Relaxed structures: H2CdO2

In H2CdO2, a fraction x of the Cd atoms was replaced by Mg. Every composition used one cell of 10 atoms with 2 of these sites, and the atoms and the lattice relaxed.

H2CdO2 (started in P-3m1), relaxed in vdW-DF-C09 (SIESTA):
{"group": "C2/m", "cell": {"a": 6.096, "b": 3.519, "c": 4.44, "beta": 90.01}, "sites": [["Cd", "2a", 0, 0, 0], ["H", "4i", 0.1668, 0.5, 0.4715], ["O", "4i", 0.1667, 0.5, 0.2477]]}

H4MgCdO4 (C2/m), relaxed in vdW-DF-C09 (SIESTA):
{"group": "C2/m", "cell": {"a": 10.649, "b": 3.321, "c": 5.858, "beta": 123.1}, "sites": [["Cd", "2d", 0, 0.5, 0.5], ["H", "4i", 0.2299, 0.5, 0.388], ["H", "4i", 0.2314, 0, 0.9056], ["Mg", "2a", 0, 0, 0], ["O", "4i", 0.1196, 0.5, 0.263], ["O", "4i", 0.1208, 0, 0.8152]]}
